Computed properties of Ca2RhPdGa (Imm2)

Ca2RhPdGa was derived from Ca2RhCuGa (Imm2) by replacing Cu by Pd.

We optimised the atoms and lattice with plane-wave r2SCAN in our DFT code, keeping the symmetry. For comparison we relaxed it with the hybrid HSE06 (our DFT code), PBEsol (our DFT code) and the machine-learned potential MACE-MPA-0.

Computing times, on virtual CPUs of a shared AMD EPYC server
Method | k-points | One run
r2SCAN (our DFT code) | 10×10×10 | 2.7 min on 1 CPU
PBEsol (our DFT code) | 10×10×10 | 1.8 min on 1 CPU
r2SCAN+SOC (our DFT code) | 10×10×10 | 11 min on 8 CPUs
HISS (our DFT code) | 8×8×8 | 2.5 min on 6 CPUs
HSE06 (our DFT code) | 8×8×8 | 68 s on 6 CPUs
MACE-MPA-0 | n/a | under 1 s on 1 CPU
One run is the wall time to compute the 5-atom cell from scratch, at fixed geometry with those k-points, plus any analysis of its bands, orbitals and charges, which differs between methods.

HSE06 tends to make a metal's bands too wide and its moments too large, so a GGA is often nearer to measurement. The density of states is a broadened average over interpolated bands, and can be 20% or more from the value at the Fermi level itself.

Formation energy (eV/atom): r2SCAN gives −0.733, HSE06 gives −0.792, PBEsol gives −0.678, MACE-MPA-0 gives −0.720
Volume per atom (Å³): r2SCAN gives 20.89, HSE06 gives 21.24, PBEsol gives 20.39, MACE-MPA-0 gives 21.48
Bulk modulus (GPa): HSE06 gives 69, PBEsol gives 77, MACE-MPA-0 gives 64
Density of states at E_F (states/eV per atom): r2SCAN gives 0.41, HSE06 gives 0.34, PBEsol gives 0.43
Shear modulus (GPa): HSE06 gives 30, PBEsol gives 33, MACE-MPA-0 gives 30
Debye temperature from elasticity (K): HSE06 gives 279, PBEsol gives 288, MACE-MPA-0 gives 279
Highest phonon at Γ (cm⁻¹): r2SCAN gives 235, HSE06 gives 239, PBEsol gives 239, MACE-MPA-0 gives 207

It has no band gap in r2SCAN. It has none in HISS or HSE06 either. GAM in the program VASP disagrees on the formation energy, giving −0.468 eV/atom.

At 0 K, r2SCAN finds no imaginary vibration at the zone centre.

The crystal is orthorhombic (Imm2). Its primitive cell in fractional coordinates:
a, b, c = 5.65, 5.65, 5.65 Å; α, β, γ = 137.33°, 77.66°, 118.58°
Ca 0.6983 0.0002 0.6982
Ca 0.302 0.0002 0.3018
Pd 0.2567 0.2567 0
Ga 0.9865 0.4865 0.5
Rh 0.7509 0.7509 0